Relaxed structures: Sr2NiCoO6

Biaxial strain was applied to Sr2NiCoO6 in the (100) plane. Positive strain is tensile. Indices refer to the conventional cell of the ordered crystal (P4/mmm). On the cubic axes of the simpler crystal in which Ni and Co aren't told apart, (100) is of the type {110}. The atoms and the rest of the lattice relaxed, so that the only stress is the imposed one.

Sr2NiCoO6 (P4/mmm), -1.2% biaxial strain in the (100) plane, spin-polarized, relaxed in PBEsol (VASP):
{"group": "Pmmm", "cell": {"a": 3.777, "b": 5.253, "c": 5.37}, "sites": [["Co", "1g", 0, 0.5, 0.5], ["Ni", "1a", 0, 0, 0], ["O", "1b", 0.5, 0, 0], ["O", "1h", 0.5, 0.5, 0.5], ["O", "4u", 0, 0.2513, 0.2523], ["Sr", "1d", 0.5, 0, 0.5], ["Sr", "1f", 0.5, 0.5, 0]]}

Sr2NiCoO6 (P4/mmm), -2.4% biaxial strain in the (100) plane, spin-polarized, relaxed in PBEsol (VASP):
{"group": "Pmmm", "cell": {"a": 3.732, "b": 5.189, "c": 5.427}, "sites": [["Co", "1g", 0, 0.5, 0.5], ["Ni", "1a", 0, 0, 0], ["O", "1b", 0.5, 0, 0], ["O", "1h", 0.5, 0.5, 0.5], ["O", "4u", 0, 0.2506, 0.2527], ["Sr", "1d", 0.5, 0, 0.5], ["Sr", "1f", 0.5, 0.5, 0]]}

Sr2NiCoO6 (P4/mmm), -3.6% biaxial strain in the (100) plane, spin-polarized, relaxed in PBEsol (VASP):
{"group": "Pmmm", "cell": {"a": 3.686, "b": 5.126, "c": 5.488}, "sites": [["Co", "1g", 0, 0.5, 0.5], ["Ni", "1a", 0, 0, 0], ["O", "1b", 0.5, 0, 0], ["O", "1h", 0.5, 0.5, 0.5], ["O", "4u", 0, 0.2501, 0.253], ["Sr", "1d", 0.5, 0, 0.5], ["Sr", "1f", 0.5, 0.5, 0]]}

Sr2NiCoO6 (P4/mmm), -3.6% biaxial strain in the (100) plane, other dimensions held, spin-polarized, relaxed in PBEsol (VASP):
{"group": "Pmmm", "cell": {"a": 3.686, "b": 5.126, "c": 5.317}, "sites": [["Co", "1g", 0, 0.5, 0.5], ["Ni", "1a", 0, 0, 0], ["O", "1b", 0.5, 0, 0], ["O", "1h", 0.5, 0.5, 0.5], ["O", "4u", 0, 0.2505, 0.2521], ["Sr", "1d", 0.5, 0, 0.5], ["Sr", "1f", 0.5, 0.5, 0]]}
